Hexagonal BaSrZr2Se6 from first principles

This crystal was modelled from BaSrTi2S6 (P-6m2; itself made from BaTiS3 by substitution) by replacing Ti by Zr, then replacing S by Se.

Method
The geometry is from PBE (GPAW, 550 eV cutoff) under symmetry constraints. Values from the machine-learned potential PET-OMat-S and PBE+rVV10L (VASP) follow a separate relaxation.

Computing times, on virtual CPUs of a shared server
Method | k-points | One run
PBE (GPAW) | 6×6×5 | 3.7 min on 4 CPUs
PBE+rVV10L (VASP) | 6×6×5 | not given
SCAN (VASP) | 6×6×5 | not given
PET-OMat-S | n/a | under 1 s on 1 CPU
One run is the wall time to compute the 10-atom cell from scratch, at fixed geometry with those k-points, plus any analysis of its bands, orbitals and charges, which differs between methods.

A machine-learned potential finds that this structure, once disturbed, distorts and gains at least 63 meV per atom.

Structure
The crystal is hexagonal (P-6m2). Its primitive cell in fractional coordinates:
a, b, c = 7.155, 7.155, 6.401 Å; α, β, γ = 90°, 90°, 120°
Se 0.4924 0.5076 0.5
Se 0.3175 0.1588 0
Se 0.8412 0.6825 0
Se 0.4924 0.9847 0.5
Se 0.8412 0.1588 0
Se 0.0153 0.5076 0.5
Zr 0.6667 0.3333 0.7502
Zr 0.6667 0.3333 0.2498
Sr 0 0 0.5
Ba 0.3333 0.6667 0

Properties
Formation energy (eV/atom): PBE gives −1.549, PET-OMat-S gives −1.527
Volume per atom (Å³): PBE gives 28.38, PET-OMat-S gives 28.42, PBE+rVV10L gives 27.77
Highest TO phonon at Γ (cm⁻¹): PET-OMat-S gives 283

It has no band gap in PBE.

Stability
At 0 K, local-orbital PBE in the program CP2K finds it unstable, with imaginary vibration at the zone centre (down to 67i cm⁻¹).